Relaxed structures: Ni

Films of Ni with (0001) faces were cut to different thicknesses. Each has the bulk's composition, and bare surfaces. The in-plane lattice was held at the bulk's, and all atoms relaxed.

The (0001) surface of Ni (P63/mmc), 6.1 Å film, spin-polarized, relaxed in PBE (VASP):
3
Lattice="2.4809 0 0 -1.2405 2.1486 0 0 0 17.0889" pbc="T T F"
Ni 0 1.432 6.531
Ni 1.24 0.716 8.544
Ni 0 1.432 10.558

The (0001) surface of Ni (P63/mmc), 10.2 Å film, spin-polarized, relaxed in PBE (VASP):
5
Lattice="2.4809 0 0 -1.2405 2.1486 0 0 0 21.1779" pbc="T T F"
Ni 0 1.432 6.531
Ni 1.24 0.716 8.542
Ni 0 1.432 10.589
Ni 1.24 0.716 12.636
Ni 0 1.432 14.647

The (0001) surface of Ni (P63/mmc), 14.3 Å film, spin-polarized, relaxed in PBE (VASP):
7
Lattice="2.4809 0 0 -1.2405 2.1486 0 0 0 25.2668" pbc="T T F"
Ni 0 1.432 6.531
Ni 1.24 0.716 8.544
Ni 0 1.432 10.588
Ni 1.24 0.716 12.633
Ni 0 1.432 14.679
Ni 1.24 0.716 16.723
Ni 0 1.432 18.736

The (0001) surface of Ni (P63/mmc), 18.4 Å film, spin-polarized, relaxed in PBE (VASP):
9
Lattice="2.4809 0 0 -1.2405 2.1486 0 0 0 29.3558" pbc="T T F"
Ni 0 1.432 6.532
Ni 1.24 0.716 8.544
Ni 0 1.432 10.588
Ni 1.24 0.716 12.634
Ni 0 1.432 14.678
Ni 1.24 0.716 16.721
Ni 0 1.432 18.768
Ni 1.24 0.716 20.812
Ni 0 1.432 22.824
